Crystal record: Si2Sb3AsO14 (P3)

This crystal was built from SiP2O7 (P63/m) by replacing P by Sb, then replacing 25% of the Sb by As in an ordered pattern.

How was it computed?
Structure relaxed by r2SCAN in the program VASP. Also run on that structure: the hybrid HSEsol (VASP). Relaxed separately: PBE (VASP).

Computing times, on virtual CPUs of a shared server
Method | k-points | One run
r2SCAN (VASP) | 5×5×2 | not given
r2SCAN (GPAW) | 5×5×2 | 30 min on 8 CPUs
PBE (VASP) | 5×5×2 | not given
SCAN (VASP) | 5×5×2 | not given
HSEsol (VASP) | 3×3×1 | not given
One run is the wall time to compute the 20-atom cell from scratch, at fixed geometry with those k-points, plus any analysis of its bands, orbitals and charges, which differs between methods.

A machine-learned potential finds that this structure, once disturbed, distorts and gains at least 6 meV per atom.

Where are the atoms?
Trigonal, P3 (No. 143), with a = 4.998 Å, c = 13.090 Å
O 3d (0.2865, 0.2843, 0.5736), 3d (0.0142, 0.2967, 0.0831), 3d (0.3103, 0.0334, 0.4146), 1c (2/3, 1/3, 0.2562), 3d (0.2969, 0.2827, 0.9257), 1b (1/3, 2/3, 0.7518)
Si 1a (0, 0, 0.4942), 1a (0, 0, 0.0044)
As 1c (2/3, 1/3, 0.3866)
Sb 1b (1/3, 2/3, 0.6075), 1b (1/3, 2/3, 0.8959), 1c (2/3, 1/3, 0.1121)

What does the calculation predict?
Method | Band gap (eV) | Formation energy (eV/atom) | Volume per atom (Å³) | Harmonic-mean electron mass (m_e)
r2SCAN | 2.56 | −1.686 | 14.16 | 0.484
HSEsol | 3.68 | n/a | n/a | n/a
PBE | 1.77 | −1.497 | 14.78 | 0.469

In r2SCAN the gap is direct; the valence edge is mainly O p; the conduction edge is mainly O p, Sb s and O s.

What is known of its stability?
At 0 K, the machine-learned potential SevenNet-0 finds it unstable, with imaginary vibration in a supercell of 80 atoms (down to 44i cm⁻¹).